AgZnCrF6 (P42nm)

The starting structure is that of LiZnRhF6 (P42nm), with Rh replaced by Cr, and Li replaced by Ag.

Method
VASP relaxed the atoms and the lattice in PBE+U, with PBE PAW potentials (F, Cr_pv, Zn, Ag), a 520 eV cutoff, Gaussian smearing of 0.05 eV, U = 3.7 eV on Cr d and 5×5×3 k-points along the computed cell's own vectors. r2SCAN was run once at that geometry, with no U, from the same starting spins. Its potential for Cr has the 3p shell in the core. The spins are collinear and spin–orbit coupling is left out, so no moment has an orbital part. An atom's moment is the part within a sphere round it, so the atoms' moments needn't add up to the cell's. In a test, such moments on V to Ni lay typically 0.2 to 0.4 μB from measured ordered moments. In a test, a search of spin orders like the one below ended with antiparallel spins for three in four known antiferromagnets, and with parallel ones for seven in eight ferromagnets.

Computing times, on virtual CPUs of a shared server
Method | k-points | Work | Runs | Total CPU time
PBE+U (VASP) | 5×5×3 | 1 cell of 18 atoms, relaxed | 3 | 28 min
r2SCAN (VASP) | 5×5×3 | 1 cell of 18 atoms, fixed geometry | 1 | 3.1 h
A total includes any relaxation, mostly from another method's geometry, and further runs for band edges, spin states, other properties or references, whose cells and meshes can differ.

The PBE+U formation energy is against the pure elements, each relaxed by the same method but with no U on Cr. It includes the fitted corrections of Wang et al. (2021) that the Materials Project uses: −0.462 eV for each F and −1.999 eV for each Cr. In a test on known compounds, such values lay typically 0.05 eV per atom from measured enthalpies, and over 0.18 in one case of ten. It doesn't show whether the crystal is stable against other compounds.

Structure
The crystal is tetragonal (P42nm). Its 18-atom cell in POSCAR format:
AgZnCrF6
1.0
5.029 0 0
0 5.029 0
0 0 9.7248
F Cr Zn Ag
12 2 2 2
Direct
0.1699 0.8301 0.4911
0.8301 0.1699 0.4911
0.3301 0.3301 0.9911
0.6699 0.6699 0.9911
0.2107 0.7893 0.1978
0.7893 0.2107 0.1978
0.2893 0.2893 0.6978
0.7107 0.7107 0.6978
0.7745 0.2255 0.8109
0.2255 0.7745 0.8109
0.7255 0.7255 0.3109
0.2745 0.2745 0.3109
0.5 0.5 0.8312
0 0 0.3312
0.5 0.5 0.171
0 0 0.671
0.5 0.5 0.4983
0 0 0.9983

Spin moments in μB, in the same order of atoms:
PBE+U: −0.01 −0.01 −0.01 −0.01 0.00 0.00 0.00 0.00 0.00 0.00 0.00 0.00 2.93 2.93 0.00 0.00 −0.01 −0.01
r2SCAN: 0.00 0.00 0.00 0.00 0.01 0.01 0.01 0.01 0.01 0.01 0.01 0.01 2.88 2.88 0.00 0.00 0.00 0.00

Results
Property | Method and value
Net spin moment of the 18-atom cell | PBE+U gives 6.00 μB, r2SCAN gives 6.00 μB
Formation energy | PBE+U gives −2.464 eV/atom
Volume | PBE+U gives 13.66 Å³ per atom

In PBE+U the state given has parallel spins, and a gap at the computed k-points. Its spins started with sizes of 4 μB on Cr. The crystal was first relaxed from a start with parallel spins, and one other pattern of signs was then tried at that geometry. The first state is the one given. The other had antiparallel spins that cancel, and lay within 1 meV per atom of Cr of it, above or below. So small a difference leaves the true order open. The relaxation kept the symmetry of the atoms and their starting spins. Any distortions of under 0.02 Å were then averaged out.